Relaxed structures: FeCo2Al8

Films of FeCo2Al8 with (001) faces were cut to different thicknesses. Each has the bulk's composition, and bare surfaces. Indices refer to the conventional cell of the ordered crystal (Immm). The in-plane lattice was held at the bulk's, and all atoms relaxed.

The (001) surface of FeCo2Al8 (Immm), 5.3 Å film, spin-polarized, not the ground state, relaxed in PBEsol (VASP):
11
Lattice="7.0879 0 0 0 3.9493 0 0 0 17.2747" pbc="T T F"
Co 0 0 6.685
Al 1.464 1.975 6.851
Al 5.624 1.975 6.851
Al 3.544 0 7.173
Al 1.321 0 8.637
Al 5.767 0 8.637
Fe 3.544 1.975 8.637
Al 3.544 0 10.102
Al 1.464 1.975 10.424
Al 5.624 1.975 10.424
Co 0 0 10.59

The (001) surface of FeCo2Al8 (Immm), 10.6 Å film, spin-polarized, not the ground state, relaxed in PBEsol (VASP):
22
Lattice="7.0879 0 0 0 3.9493 0 0 0 22.5706" pbc="T T F"
Co 0 0 6.7
Al 1.447 1.975 6.827
Al 5.641 1.975 6.827
Al 3.544 0 7.13
Al 1.3 0 8.628
Al 5.788 0 8.628
Fe 3.544 1.975 8.672
Al 3.544 0 10.079
Al 1.544 1.975 10.338
Al 5.544 1.975 10.338
Co 0 0 10.821
Co 3.544 1.975 11.75
Al 2 0 12.233
Al 5.088 0 12.233
Al 0 1.975 12.492
Fe 0 0 13.898
Al 2.244 1.975 13.943
Al 4.844 1.975 13.943
Al 0 1.975 15.441
Al 2.097 0 15.744
Al 4.991 0 15.744
Co 3.544 1.975 15.87

The (001) surface of FeCo2Al8 (Immm), 15.9 Å film, spin-polarized, not the ground state, relaxed in PBEsol (VASP):
33
Lattice="7.0879 0 0 0 3.9493 0 0 0 27.8665" pbc="T T F"
Co 0 0 6.706
Al 1.443 1.975 6.828
Al 5.645 1.975 6.828
Al 3.544 0 7.133
Al 1.3 0 8.631
Al 5.788 0 8.631
Fe 3.544 1.975 8.679
Al 3.544 0 10.084
Al 1.546 1.975 10.341
Al 5.542 1.975 10.341
Co 0 0 10.82
Co 3.544 1.975 11.797
Al 2.003 0 12.231
Al 5.085 0 12.231
Al 0 1.975 12.478
Fe 0 0 13.933
Al 2.269 1.975 13.933
Al 4.818 1.975 13.933
Al 0 1.975 15.389
Al 2.003 0 15.636
Al 5.085 0 15.636
Co 3.544 1.975 16.07
Co 0 0 17.046
Al 1.546 1.975 17.525
Al 5.542 1.975 17.525
Al 3.544 0 17.783
Al 1.3 0 19.235
Al 5.788 0 19.235
Fe 3.544 1.975 19.187
Al 3.544 0 20.734
Al 1.443 1.975 21.038
Al 5.645 1.975 21.038
Co 0 0 21.161
